Relaxed structures: CaMg5Se6

Hydrostatic pressure was applied to CaMg5Se6. The atoms and the lattice relaxed at each pressure.

CaMg5Se6 (C2/m), relaxed in vdW-DF-C09 (SIESTA):
{"group": "C2/m", "cell": {"a": 6.804, "b": 11.791, "c": 6.801, "beta": 109.46}, "sites": [["Ca", "2a", 0, 0, 0], ["Mg", "2d", 0, 0.5, 0.5], ["Mg", "4g", 0, 0.3325, 0], ["Mg", "4h", 0, 0.1655, 0.5], ["Se", "4i", 0.2416, 0.5, 0.2584], ["Se", "8j", 0.242, 0.3276, 0.7446]]}

CaMg5Se6 (C2/m), at 2 GPa, relaxed in r2SCAN (our DFT code):
{"group": "C2/m", "cell": {"a": 6.737, "b": 11.674, "c": 6.733, "beta": 109.46}, "sites": [["Ca", "2a", 0, 0, 0], ["Mg", "2d", 0, 0.5, 0.5], ["Mg", "4g", 0, 0.3323, 0], ["Mg", "4h", 0, 0.1656, 0.5], ["Se", "4i", 0.2408, 0.5, 0.2596], ["Se", "8j", 0.241, 0.327, 0.7444]]}

CaMg5Se6 (C2/m), at 2 GPa, relaxed in PBEsol (our DFT code):
{"group": "C2/m", "cell": {"a": 6.698, "b": 11.606, "c": 6.696, "beta": 109.46}, "sites": [["Ca", "2a", 0, 0, 0], ["Mg", "2d", 0, 0.5, 0.5], ["Mg", "4g", 0, 0.3322, 0], ["Mg", "4h", 0, 0.1649, 0.5], ["Se", "4i", 0.2407, 0.5, 0.2586], ["Se", "8j", 0.2412, 0.3272, 0.7441]]}

CaMg5Se6 (C2/m), at 2 GPa, relaxed in vdW-DF-C09 (SIESTA):
{"group": "C2/m", "cell": {"a": 6.735, "b": 11.669, "c": 6.736, "beta": 109.46}, "sites": [["Ca", "2a", 0, 0, 0], ["Mg", "2d", 0, 0.5, 0.5], ["Mg", "4g", 0, 0.332, 0], ["Mg", "4h", 0, 0.1646, 0.5], ["Se", "4i", 0.2413, 0.5, 0.2579], ["Se", "8j", 0.2418, 0.3276, 0.7444]]}

CaMg5Se6 (C2/m), at 4 GPa, relaxed in r2SCAN (our DFT code):
{"group": "C2/m", "cell": {"a": 6.677, "b": 11.569, "c": 6.674, "beta": 109.47}, "sites": [["Ca", "2a", 0, 0, 0], ["Mg", "2d", 0, 0.5, 0.5], ["Mg", "4g", 0, 0.3323, 0], ["Mg", "4h", 0, 0.165, 0.5], ["Se", "4i", 0.2406, 0.5, 0.2591], ["Se", "8j", 0.241, 0.327, 0.7441]]}

CaMg5Se6 (C2/m), at 4 GPa, relaxed in PBEsol (our DFT code):
{"group": "C2/m", "cell": {"a": 6.638, "b": 11.501, "c": 6.637, "beta": 109.47}, "sites": [["Ca", "2a", 0, 0, 0], ["Mg", "2d", 0, 0.5, 0.5], ["Mg", "4g", 0, 0.3321, 0], ["Mg", "4h", 0, 0.1643, 0.5], ["Se", "4i", 0.2404, 0.5, 0.2581], ["Se", "8j", 0.2411, 0.3272, 0.7438]]}

CaMg5Se6 (C2/m), at 4 GPa, relaxed in vdW-DF-C09 (SIESTA):
{"group": "C2/m", "cell": {"a": 6.675, "b": 11.565, "c": 6.673, "beta": 109.48}, "sites": [["Ca", "2a", 0, 0, 0], ["Mg", "2d", 0, 0.5, 0.5], ["Mg", "4g", 0, 0.332, 0], ["Mg", "4h", 0, 0.1641, 0.5], ["Se", "4i", 0.2409, 0.5, 0.2573], ["Se", "8j", 0.2417, 0.3276, 0.744]]}

CaMg5Se6 (C2/m), at 8 GPa, relaxed in r2SCAN (our DFT code):
{"group": "C2/m", "cell": {"a": 6.575, "b": 11.391, "c": 6.572, "beta": 109.49}, "sites": [["Ca", "2a", 0, 0, 0], ["Mg", "2d", 0, 0.5, 0.5], ["Mg", "4g", 0, 0.3322, 0], ["Mg", "4h", 0, 0.1641, 0.5], ["Se", "4i", 0.2401, 0.5, 0.2584], ["Se", "8j", 0.2409, 0.327, 0.7436]]}

CaMg5Se6 (C2/m), at 8 GPa, relaxed in PBEsol (our DFT code):
{"group": "C2/m", "cell": {"a": 6.536, "b": 11.321, "c": 6.534, "beta": 109.48}, "sites": [["Ca", "2a", 0, 0, 0], ["Mg", "2d", 0, 0.5, 0.5], ["Mg", "4g", 0, 0.332, 0], ["Mg", "4h", 0, 0.1634, 0.5], ["Se", "4i", 0.2398, 0.5, 0.2572], ["Se", "8j", 0.241, 0.3271, 0.7432]]}

CaMg5Se6 (C2/m), at 8 GPa, relaxed in vdW-DF-C09 (SIESTA):
{"group": "C2/m", "cell": {"a": 6.57, "b": 11.383, "c": 6.569, "beta": 109.49}, "sites": [["Ca", "2a", 0, 0, 0], ["Mg", "2d", 0, 0.5, 0.5], ["Mg", "4g", 0, 0.3317, 0], ["Mg", "4h", 0, 0.1632, 0.5], ["Se", "4i", 0.2404, 0.5, 0.2565], ["Se", "8j", 0.2416, 0.3276, 0.7436]]}
